Cubic AgPtCu4 from first principles

AgPtCu4 was modelled from MgPtCu4 (F-43m) by replacing Mg by Ag.

How was it computed?
Our DFT code relaxed the cell in r2SCAN, with our DFT code's soft PAW datasets, plane waves to 500 eV, Gaussian smearing of 0.1 eV. A copy was also relaxed with PBEsol (our DFT code).

Computing times, on virtual CPUs of a shared AMD EPYC server
Method | k-points | One run
r2SCAN (our DFT code) | 9×9×9 | 36 s on 1 CPU
PBEsol (our DFT code) | 9×9×9 | 20 s on 1 CPU
MS1 (VASP) | 9×9×9 | not given
TPSS (VASP) | 9×9×9 | not given
HSE06 (our DFT code) | 7×7×7 | 61 s on 4 CPUs
HSEsol+SOC (our DFT code) | 7×7×7 | 2.8 min on 16 CPUs
One run is the wall time to compute the 6-atom cell from scratch, at fixed geometry with those k-points, plus any analysis of its bands, orbitals and charges, which differs between methods.

The plasma energy is the unscreened one, from the bands' slopes on the Fermi surface, which was sampled on a fine grid of its own, and not on the k-mesh. It is not the plasmon's energy, which is shifted by transitions between bands. Among metals that have been measured, Drude fits to optical data mostly come within 10% of such values for simple and noble metals. They are up to about 40% lower for transition metals and their compounds, and lower still for strongly correlated ones. Spin-orbit coupling can matter with Pt: in tests on metals with 5d elements, it lowered the plasma energy by 5% typically and 17% at most. The resistivity is only the part that phonons cause in a perfect, ordered crystal, by the Boltzmann equation with harmonic phonons and no thermal expansion. In tests, half of 74 compounds measured 1.1 to 2 times r2SCAN's value, or 1.2 to 2.1 times PBEsol's, in part from their defects. A quarter measured more, carbides often several times as much, and a few about a third less than was computed. Spin-orbit coupling is left out, and can matter with Pt: in tests with Ta, W, Re, Ir and Pt, leaving it out put the resistivity 4 to 36% low.

What does the calculation predict?
Method | Formation energy (eV/atom) | Volume per atom (Å³) | Resistivity from phonons at 300 K (mean over directions), in μΩ cm | Drude plasma energy (mean over directions), in eV
r2SCAN | 0.004 | 13.02 | 9.9 | 5.99
PBEsol | 0.020 | 12.80 | 8.8 | 5.82

It has no band gap in r2SCAN. It has none in HSE06 or HSEsol+SOC either.

What is known of its stability?
At 0 K, r2SCAN finds no imaginary vibration in a supercell of 162 atoms.

Where are the atoms?
data_AgPtCu4
_symmetry_space_group_name_H-M 'F-43m'
_symmetry_Int_Tables_number 216
_cell_length_a 6.786
_cell_length_b 6.786
_cell_length_c 6.786
_cell_angle_alpha 90
_cell_angle_beta 90
_cell_angle_gamma 90
loop_
_atom_site_label
_atom_site_fract_x
_atom_site_fract_y
_atom_site_fract_z
Ag1 0 0 0
Cu1 0.1249 0.1249 0.6249
Pt1 0.25 0.25 0.25